NbPt5Pd2 (I4/mmm)

This crystal was built from NbPt5Cu2 (I4/mmm) by replacing Cu by Pd.

Structure relaxed by r2SCAN in the program VASP. Also run on that structure: the hybrid HSE06 (VASP) and RPA@r2SCAN (VASP). Relaxed separately: PBEsol (VASP).

Computing times, on virtual CPUs of a shared Intel Xeon server
Method | k-points | One run
r2SCAN (VASP) | 10×10×10 | not given
r2SCAN (GPAW) | 10×10×10 | 24 min on 8 CPUs
PBEsol (VASP) | 10×10×10 | not given
MS-PBEl (VASP) | 10×10×10 | not given
LAK (VASP) | 10×10×10 | not given
HSE06 (VASP) | 8×8×8 | not given
RPA@r2SCAN (VASP) | n/a | not given
One run is the wall time to compute the 8-atom cell from scratch, at fixed geometry with those k-points, plus any analysis of its bands, orbitals and charges, which differs between methods. HSE06 (VASP) takes its exact exchange from every second k-point along each axis. The RPA's time for a cell covers about twenty starts of its program, on the primitive cell and several k-meshes, which count as one run.

The RPA's numerical error is about 5 meV per atom in a crystal with a clear gap and 15 in one without, or at times three times that, so it doesn't resolve smaller differences. HSE06 tends to make a metal's bands too wide and its moments too large, so a GGA is often nearer to measurement. The density of states is a broadened average over interpolated bands, and can be 20% or more from the value at the Fermi level itself.

The crystal is tetragonal (I4/mmm). Its primitive cell in extended XYZ format, in Å:
8
Lattice="0 -3.9728 0 -3.9728 0 0 1.9864 -1.9864 -7.8298" pbc="T T T"
Pd -1.986 -1.986 -3.868
Pd 0 -3.973 -3.962
Nb 0 0 0
Pt -1.986 -1.986 0
Pt -1.986 -3.973 -5.926
Pt 0 -1.986 -1.904
Pt 0 -1.986 -5.926
Pt -1.986 -3.973 -1.904

At 0 K, the machine-learned potential PET-OMAD-S finds no imaginary vibration in a supercell of 32 atoms.

Formation energy (eV/atom): r2SCAN gives −0.426, PBEsol gives −0.404, RPA@r2SCAN gives −0.410
Volume per atom (Å³): r2SCAN gives 15.45, PBEsol gives 15.09
Density of states at E_F (states/eV per atom): r2SCAN gives 0.90, HSE06 gives 0.55, PBEsol gives 0.95

It has no band gap in r2SCAN, and the states at the Fermi level are mainly Pt d and Pd d. It has none in HSE06 either.